Relaxed structures: SnGe

Films of SnGe with (11-20) faces were cut to different thicknesses. Hydrogen caps every broken bond. Indices refer to the conventional cell of the ordered crystal (R-3m). On the cubic axes of the simpler crystal in which Ge and Sn aren't told apart, (11-20) is of the type {110}. The in-plane lattice was held at the bulk's, and all atoms relaxed.

SnGe (R-3m), relaxed in LDA (GPAW):
{"group": "R-3m", "cell": {"a": 4.266, "c": 21.252}, "sites": [["Ge", "6c", 0, 0, 0.1832], ["Sn", "6c", 0, 0, 0.3063]]}

The (11-20) surface of SnGe (R-3m), 4.3 Å film, hydrogen-capped, relaxed in LDA (GPAW):
16
Lattice="7.5001 0 0 -2.4263 6.9788 0 0 0 17.8789" pbc="T T F"
H -0.628 2.14 6.458
H 5.701 4.839 6.458
H 3.314 1.899 6.726
H 1.76 5.08 6.726
Sn 0.1 1.377 7.816
Sn 4.974 5.602 7.816
Ge 2.541 2.267 8.031
Ge 2.532 4.712 8.031
Ge 3.745 1.222 9.848
Ge 1.328 5.756 9.848
Sn 6.187 2.112 10.062
Sn -1.113 4.867 10.062
H 2.973 1.59 11.153
H 2.101 5.388 11.153
H 6.914 1.35 11.421
H -1.841 5.629 11.421

The (11-20) surface of SnGe (R-3m), 6.4 Å film, hydrogen-capped, relaxed in LDA (GPAW):
20
Lattice="7.5001 0 0 -2.4263 6.9788 0 0 0 20.0118" pbc="T T F"
H -0.542 2.189 6.391
H 5.615 4.79 6.391
H 3.388 1.926 6.816
H 1.686 5.053 6.816
Sn 0.125 1.373 7.753
Sn 4.949 5.606 7.753
Ge 2.565 2.255 8.105
Ge 2.509 4.724 8.105
Ge 3.733 1.254 10.006
Sn 6.216 2.114 10.006
Sn -1.143 4.865 10.006
Ge 1.341 5.724 10.006
Ge 2.565 2.255 11.907
Ge 2.509 4.724 11.907
Sn 0.125 1.373 12.259
Sn 4.949 5.606 12.259
H 3.388 1.926 13.196
H 1.686 5.053 13.196
H -0.542 2.189 13.621
H 5.615 4.79 13.621

The (11-20) surface of SnGe (R-3m), 8.5 Å film, hydrogen-capped, relaxed in LDA (GPAW):
24
Lattice="7.5001 0 0 -2.4263 6.9788 0 0 0 22.1447" pbc="T T F"
H -0.492 2.2 6.327
H 5.566 4.779 6.327
H 3.42 1.926 6.898
H 1.654 5.053 6.898
Sn 0.121 1.373 7.708
Sn 4.952 5.606 7.708
Ge 2.55 2.253 8.159
Ge 2.523 4.726 8.159
Sn 6.194 2.12 9.947
Sn -1.12 4.859 9.947
Ge 3.708 1.266 10.081
Ge 1.366 5.713 10.081
Ge 2.579 2.224 12.064
Ge 2.495 4.755 12.064
Sn 0.093 1.369 12.197
Sn 4.981 5.61 12.197
Ge 3.736 1.236 13.985
Ge 1.337 5.743 13.985
Sn 6.166 2.117 14.437
Sn -1.092 4.862 14.437
H 2.867 1.564 15.246
H 2.207 5.415 15.246
H 6.779 1.289 15.818
H -1.705 5.69 15.818
